Relaxed structures: TaRu2Al

In TaRu2Al, every Ta atom was replaced by Ti, Nb or Mo. Each began in the structure of TaRu2Al, and the atoms and the lattice relaxed within its symmetry.

MoRu2Al (Fm-3m), held on the lattice of TaRu2Al, relaxed in PBE (VASP):
{"group": "Fm-3m", "cell": {"a": 6.183}, "sites": [["Al", "4b", 0, 0, 0.5], ["Mo", "4a", 0, 0, 0], ["Ru", "8c", 0.25, 0.25, 0.25]]}
